Tetragonal Sr2YSbO6 from first principles

Sr2YSbO6 was derived from Sr2GaSbO6 (I4/m) by replacing Ga by Y.

Structure relaxed by PBE in the program VASP. Also run on that structure: the hybrid HSE06@PBE (GPAW). Relaxed separately: the machine-learned potential MACE-MPA-0.

Computing times, on virtual CPUs of a shared server
Method | k-points | One run
PBE (VASP) | 6×6×6 | not given
HSE06@PBE (GPAW) | 3×3×3 | 4 min on 4 CPUs
MACE-MPA-0 | n/a | under 1 s on 1 CPU
One run is the wall time to compute the 10-atom cell from scratch, at fixed geometry with those k-points, plus any analysis of its bands, orbitals and charges, which differs between methods.

A machine-learned potential finds that this structure, once disturbed, distorts and gains at least 14 meV per atom.

The crystal is tetragonal (I4/m). Its primitive cell in POSCAR format:
Sr2YSbO6
1.0
-2.9276 2.9276 4.2189
2.9276 -2.9276 4.2189
2.9276 2.9276 -4.2189
O Y Sr Sb
6 1 2 1
Direct
0.7936 0.6784 0.472
0.3216 0.7936 0.1153
0.6784 0.2064 0.8847
0.2064 0.3216 0.528
0.738 0.738 0
0.262 0.262 0
0 0 0
0.75 0.25 0.5
0.25 0.75 0.5
0.5 0.5 0

Sr has 8 O at 2.65 to 2.93 Å; Y has 6 O at 2.21 to 2.24 Å; Sb has 6 O at 2.01 Å.

Band gap (eV): PBE gives 3.67, HSE06@PBE gives 5.38
Formation energy (eV/atom): PBE gives −2.692, MACE-MPA-0 gives −2.830
Volume per atom (Å³): PBE gives 14.46, MACE-MPA-0 gives 14.53
Harmonic-mean electron mass (m_e): PBE gives 0.412

In PBE the gap is nearly direct; the valence edge is mainly O p.

At 0 K, MACE-MPA-0 finds it unstable, with imaginary vibration at the zone centre (down to 88i cm⁻¹).